Relaxed structures: NaLiTaNbO6

One point defect at a time was put into NaLiTaNbO6: Nb vacancy; Li interstitial; O interstitial. The perfect cell has 40 atoms. Its lattice was held, and the atoms relaxed.

A neutral Nb vacancy in NaLiTaNbO6 (R3), 40-atom cell, spin-polarized, relaxed in PBE:
{"group": "R3", "cell": {"a": 10.779, "c": 13.944}, "sites": [["Li", "3a", 0, 0, 0.2112], ["Li", "9b", 0.0383, 0.4981, 0.2179], ["Na", "3a", 0, 0, 0.7182], ["Na", "9b", 0.1693, 0.3434, 0.0818], ["Nb", "9b", 0.1572, 0.3342, 0.8341], ["O", "9b", 0.0013, 0.8219, 0.6224], ["O", "9b", 0.0077, 0.7151, 0.7623], ["O", "9b", 0.021, 0.377, 0.9199], ["O", "9b", 0.0551, 0.8802, 0.9295], ["O", "9b", 0.0584, 0.1797, 0.4361], ["O", "9b", 0.119, 0.4385, 0.432], ["O", "9b", 0.1545, 0.6825, 0.9309], ["O", "9b", 0.1604, 0.0381, 0.0971], ["Ta", "3a", 0, 0, 0.9976], ["Ta", "9b", 0.0199, 0.5177, 0.0014]]}

A neutral Li interstitial in NaLiTaNbO6 (R3), 40-atom cell, spin-polarized, relaxed in PBE:
{"group": "R3", "cell": {"a": 10.779, "c": 13.944}, "sites": [["Li", "3a", 0, 0, 0.6841], ["Li", "3a", 0, 0, 0.8417], ["Li", "9b", 0.1683, 0.3382, 0.0538], ["Na", "3a", 0, 0, 0.2542], ["Na", "9b", 0.0007, 0.4992, 0.2452], ["Nb", "3a", 0, 0, 0.0252], ["Nb", "9b", 0.1682, 0.3383, 0.3385], ["O", "9b", 0.0308, 0.8632, 0.4261], ["O", "9b", 0.0345, 0.3671, 0.4305], ["O", "9b", 0.0448, 0.6699, 0.9329], ["O", "9b", 0.0456, 0.1648, 0.9327], ["O", "9b", 0.1197, 0.4487, 0.9333], ["O", "9b", 0.1459, 0.6678, 0.4311], ["O", "9b", 0.1615, 0.0439, 0.5948], ["O", "9b", 0.1682, 0.136, 0.1005], ["Ta", "3a", 0, 0, 0.4949], ["Ta", "9b", 0.0071, 0.5024, 0.5081]]}

A neutral O interstitial in NaLiTaNbO6 (R3), 40-atom cell, relaxed in PBE:
41
Lattice="0 -6.2232 -4.648 -5.3894 3.1116 -4.648 5.3894 3.1116 -4.648" pbc="T T T"
Li -0.072 -0.012 -10.857
O 2.078 -0.035 -10.256
O -1.071 1.835 -10.251
O -1.108 -1.661 -10.209
Ta -0.044 -3.054 -9.313
Na -2.751 -1.558 -8.32
Na 2.676 -1.558 -8.334
Na -0.065 3.097 -8.3
O 0.417 -1.59 -7.989
O -2.393 3.135 -7.974
O -1.551 -3.512 -7.904
O 3.844 -3.49 -7.911
O -5.021 -1.597 -7.926
O -1.601 0.4 -7.93
O 3.764 0.442 -7.913
O 1.13 1.161 -7.904
O 1.075 5.102 -7.939
Nb -0.015 -0.044 -7.018
Nb 2.654 4.662 -6.982
Nb 2.673 -4.636 -6.926
Nb 5.333 -0.038 -6.948
Li -0.003 -3.165 -6.267
Li 2.613 1.496 -6.335
Li -3.037 1.571 -6.265
O -1.169 2.1 -5.944
O -1.107 -1.353 -5.702
O 1.65 -0.386 -5.738
O 1.549 3.379 -5.671
O -1.138 -4.982 -5.633
O 2.066 -3.146 -5.555
O -3.805 -0.298 -5.623
O 4.795 1.537 -5.625
O -3.833 3.413 -5.649
O -0.258 1.163 -5.259
Ta -2.701 -1.567 -4.708
Ta 2.653 -1.569 -4.663
Ta 5.327 3.097 -4.656
O -2.32 -0.046 -3.285
Na 0.002 0.008 -3.287
O 1.148 -1.967 -3.23
O 1.091 2.114 -3.185
